Tetragonal Ti3Ru5 from first principles

Ti3Ru5 was built from Ti3Co5 (P4/mmm) by replacing Co by Ru.

r2SCAN: meta-GGA DFT (our DFT code), gave the structure
PBEsol: plane-wave DFT (our DFT code), relaxed for itself
PET-OMat-S: machine-learned potential, relaxed for itself

Computing times, on virtual CPUs of a shared AMD EPYC server
Method | k-points | One run
r2SCAN (our DFT code) | 14×14×4 | 62 s on 1 CPU
PBEsol (our DFT code) | 14×14×4 | 64 s on 1 CPU
mBEEF (VASP) | 14×14×4 | not given
r2SCAN (our DFT code, second run) | 14×14×4 | 45 s on 1 CPU
PET-OMat-S | n/a | under 1 s on 1 CPU
One run is the wall time to compute the 8-atom cell from scratch, at fixed geometry with those k-points, plus any analysis of its bands, orbitals and charges, which differs between methods.

The density of states is a broadened average over interpolated bands, and can be 20% or more from the value at the Fermi level itself.

Formation energy (eV/atom): r2SCAN gives −0.433, PBEsol gives −0.351, PET-OMat-S gives −0.354
Volume per atom (Å³): r2SCAN gives 14.31, PBEsol gives 14.05, PET-OMat-S gives 14.55
Bulk modulus (GPa): r2SCAN gives 241, PBEsol gives 247, PET-OMat-S gives 214
Density of states at E_F (states/eV per atom): r2SCAN gives 0.77, PBEsol gives 0.86

It has no band gap in r2SCAN, and the states at the Fermi level are mainly Ru d. The hybrid HSE06 in our DFT code has no result, as its electronic state failed the program's own checks.

At 0 K, PBEsol finds no imaginary vibration at the zone centre, though PET-OMat-S finds it unstable, with imaginary vibration in a supercell of 32 atoms (down to 67i cm⁻¹).

The crystal is tetragonal (P4/mmm). Its primitive cell in JSON:
{"lattice_angstrom": [[3.0417, 0.0, 0.0], [0.0, 3.0417, 0.0], [0.0, 0.0, 12.3775]], "species": ["Ti", "Ti", "Ti", "Ru", "Ru", "Ru", "Ru", "Ru"], "fractional": [[0.0, 0.0, 0.0], [0.5, 0.5, 0.3749], [0.5, 0.5, 0.6251], [0.0, 0.0, 0.5], [0.0, 0.0, 0.2585], [0.0, 0.0, 0.7415], [0.5, 0.5, 0.1169], [0.5, 0.5, 0.8831]]}